Relaxed structures: CrFe17Ga6

A second Cr atom was put on Fe sites at different distances from the first, in Cr-doped Fe3Ga. All runs used one cell of 24 atoms, in which the atoms and the lattice relaxed.

CrFe17Ga6 (C2), spin-polarized, relaxed in PBEsol (doubtful):
{"group": "C2", "cell": {"a": 9.677, "b": 8.8, "c": 6.544, "beta": 97.18}, "sites": [["Cr", "2b", 0, 0.257, 0.5], ["Fe", "2a", 0, 0.0771, 0], ["Fe", "4c", 0.0791, 0.837, 0.161], ["Fe", "4c", 0.0794, 0.4971, 0.6611], ["Fe", "4c", 0.0848, 0.335, 0.1737], ["Fe", "4c", 0.0859, 0.9998, 0.671], ["Fe", "4c", 0.166, 0.7582, 0.8324], ["Fe", "4c", 0.1663, 0.5761, 0.334], ["Fe", "4c", 0.2455, 0.3355, 0.4928], ["Fe", "4c", 0.2467, 0.9965, 0.9905], ["Ga", "2a", 0, 0.583, 0], ["Ga", "2b", 0, 0.7507, 0.5], ["Ga", "4c", 0.1693, 0.2504, 0.8368], ["Ga", "4c", 0.1698, 0.0805, 0.3299]]}

CrFe8Ga3 (P-1), middle pair, spin-polarized, relaxed in PBEsol (doubtful):
{"group": "P-1", "cell": {"a": 6.536, "b": 6.542, "c": 6.543, "alpha": 84.58, "beta": 84.56, "gamma": 84.52}, "sites": [["Cr", "2i", 0.4181, 0.2585, 0.576], ["Fe", "2i", 0.075, 0.7577, 0.9172], ["Fe", "2i", 0.0839, 0.9231, 0.2426], ["Fe", "2i", 0.0929, 0.2501, 0.4129], ["Fe", "2i", 0.2467, 0.0857, 0.9211], ["Fe", "2i", 0.2512, 0.408, 0.0916], ["Fe", "2i", 0.2563, 0.5803, 0.4172], ["Fe", "2i", 0.4109, 0.0862, 0.253], ["Fe", "2i", 0.4215, 0.5805, 0.7429], ["Ga", "2i", 0.08, 0.4196, 0.7514], ["Ga", "2i", 0.2446, 0.914, 0.5859], ["Ga", "2i", 0.4136, 0.7494, 0.0777]]}

CrFe8Ga3 (P1), far pair, spin-polarized, relaxed in PBEsol (doubtful):
24
Lattice="-2.5369 -4.4 4.1164 5.0743 -0.0031 4.1135 -2.5424 4.4034 4.1167" pbc="T T T"
Fe -1.219 -0.711 3.09
Fe 1.207 -0.707 3.104
Fe 0.002 1.418 3.09
Fe -1.313 -3.674 5.134
Ga -2.54 -1.457 5.145
Ga 2.557 -1.465 5.135
Cr -0.007 -1.402 5.142
Fe -1.202 0.698 5.145
Fe -2.543 3.022 5.146
Fe 1.236 0.722 5.152
Fe 3.845 0.725 5.154
Ga -0.025 2.939 5.153
Ga 0 -2.971 7.202
Fe 2.536 -2.985 7.198
Fe -3.857 -0.71 7.201
Fe -1.21 -0.721 7.216
Fe 1.21 -0.724 7.189
Ga -2.54 1.447 7.164
Fe -0.002 1.404 7.202
Ga 2.534 1.444 7.24
Fe 1.329 3.696 7.184
Cr 0 -1.403 9.262
Fe -1.247 0.725 9.252
Fe 1.191 0.695 9.259
